Crystal record: Rb2GeCl4 (C2/m)

This crystal was modelled from Rb2SnCl4 (C2/m) by replacing Sn by Ge.

How was it computed?
The geometry is from r2SCAN (VASP, 500 eV cutoff) under symmetry constraints. Values from the hybrid HSE06 (VASP), PBEsol (VASP) and the machine-learned potential PET-OMat-S follow a separate relaxation.

Computing times, on virtual CPUs of a shared Intel Xeon server
Method | k-points | One run
r2SCAN (VASP) | 6×6×6 | 6.2 min on 2 CPUs
PBEsol (VASP) | 6×6×6 | 3.8 min on 1 CPU
HSE06 (VASP) | 3×3×3 | 4.2 min on 6 CPUs
RS-DDH (VASP) | 3×3×3 | 2.1 min on 8 CPUs
PET-OMat-S | n/a | under 1 s on 1 CPU
One run is the wall time to compute the 7-atom cell from scratch, at fixed geometry with those k-points, plus any analysis of its bands, orbitals and charges, which differs between methods. One run of RS-DDH (VASP) leaves out the run for its permittivity. Semilocal runs correct the energies, forces and stresses of HSE06 (VASP) for a coarse k-mesh, and a single run's time leaves them out.

A machine-learned potential finds that this structure, once disturbed, distorts and gains at least 27 meV per atom. The HSE06 k-mesh is coarse, which can put its gap about 0.1 eV off.

Where are the atoms?
Monoclinic, C2/m (No. 12), with a = 12.834 Å, b = 4.129 Å, c = 8.597 Å, β = 115.6°
Cl 4i (0.0600, 0, 0.337), 4i (0.6493, 0, 0.051)
Rb 4i (0.3410, 0, 0.327)
Ge 2a (0, 0, 0)

Ge has 6 Cl at 2.66 to 2.72 Å.

What does the calculation predict?
Property | r2SCAN | HSE06 | PBEsol | PET-OMat-S
Band gap (eV) | 2.96 | 3.63 | 2.59 | n/a
Formation energy (eV/atom) | −1.636 | −1.496 | −1.495 | −1.613
Volume per atom (Å³) | 29.36 | 30.37 | 28.52 | 30.97
Bulk modulus (GPa) | n/a | n/a | n/a | 16
Harmonic-mean hole mass (m_e) | 1.79 | n/a | 1.75 | n/a

In r2SCAN the gap is indirect; the valence edge is mainly Cl p and Ge s; the conduction edge is mainly Ge p. The hybrid RS-DDH in the program VASP disagrees on the band gap, giving 4.74 eV.

What is known of its stability?
At 0 K, PET-OMat-S finds it unstable, with imaginary vibration at the zone centre (down to 100i cm⁻¹).